Relaxed structures: InGaSb2

The Ga and In atoms of InGaSb2 were arranged in different patterns on the sites that they share. All patterns used one cell of 12 atoms with 6 of these sites, and the atoms and the lattice relaxed.

InGaSb2 (Cm), P1 order, relaxed in PBEsol:
{"group": "Cm", "cell": {"a": 23.199, "b": 4.457, "c": 7.754, "beta": 109.4}, "sites": [["Ga", "2a", 0.0001, 0.5, 0.4937], ["Ga", "2a", 0.1664, 0.5, 0.3328], ["Ga", "2a", 0.3332, 0.5, 0.173], ["In", "2a", 0.1671, 0, 0.8335], ["In", "2a", 0.3339, 0, 0.6644], ["In", "2a", 0.4997, 0.5, 0.0057], ["Sb", "2a", 0.122, 0.5, 0.6077], ["Sb", "2a", 0.1276, 0, 0.1395], ["Sb", "2a", 0.2871, 0.5, 0.4443], ["Sb", "2a", 0.2962, 0, 0.9741], ["Sb", "2a", 0.4552, 0.5, 0.3025], ["Sb", "2a", 0.4615, 0, 0.7789]]}

InGaSb2 (Cm), Cm order, relaxed in PBEsol:
{"group": "Cm", "cell": {"a": 23.252, "b": 4.464, "c": 7.74, "beta": 109.41}, "sites": [["Ga", "2a", 0.0015, 0, 0.005], ["Ga", "2a", 0.0016, 0.5, 0.5098], ["Ga", "2a", 0.1636, 0.5, 0.0034], ["In", "2a", 0.1646, 0, 0.5031], ["In", "2a", 0.3354, 0.5, 0.5033], ["In", "2a", 0.3361, 0, 0.013], ["Sb", "2a", 0.1218, 0.5, 0.6406], ["Sb", "2a", 0.123, 0, 0.1175], ["Sb", "2a", 0.2851, 0.5, 0.1232], ["Sb", "2a", 0.2919, 0, 0.6329], ["Sb", "2a", 0.4633, 0.5, 0.6347], ["Sb", "2a", 0.4652, 0, 0.1395]]}
